Ru8GeSi7 (R3)

This crystal was derived from Co8GeSi7 (R3; itself made from CoSi by substitution) by replacing Co by Ru.

How was it computed?
Structure relaxed by PBE in the program VASP. Relaxed separately: the machine-learned potential SevenNet-l3i5.

Computing times, on virtual CPUs of a shared server
Method | k-points | One run
PBE (VASP) | 6×6×6 | 2.9 min on 8 CPUs
SevenNet-l3i5 | n/a | 1 s on 1 CPU
One run is the wall time to compute the 16-atom cell from scratch, at fixed geometry with those k-points, plus any analysis of its bands, orbitals and charges, which differs between methods.

Where are the atoms?
{"space_group": "R3 (No. 146, hexagonal axes)", "abc_angstrom": [6.71, 6.71, 16.55], "angles": [90, 90, 120], "sites": [["Si", "9b", 0.6162, 0.0593, 0.1389], ["Si", "9b", 0.2737, 0.2231, 0.3068], ["Si", "3a", 0, 0, 0.0811], ["Ru", "9b", 0.4113, 0.0843, 0.0227], ["Ru", "9b", 0.0026, 0.2502, 0.188], ["Ru", "3a", 0, 0, 0.9359], ["Ru", "3a", 0, 0, 0.4335], ["Ge", "3a", 0, 0, 0.5805]]}

What is known of its stability?
At 0 K, SevenNet-l3i5 finds no imaginary vibration at the zone centre.

What does the calculation predict?
Property | Method and value
Band gap (eV) | PBE gives 0.20
Formation energy (eV/atom) | PBE gives −0.579, SevenNet-l3i5 gives −0.597
Volume per atom (Å³) | PBE gives 13.44, SevenNet-l3i5 gives 13.53
Bulk modulus (GPa) | SevenNet-l3i5 gives 126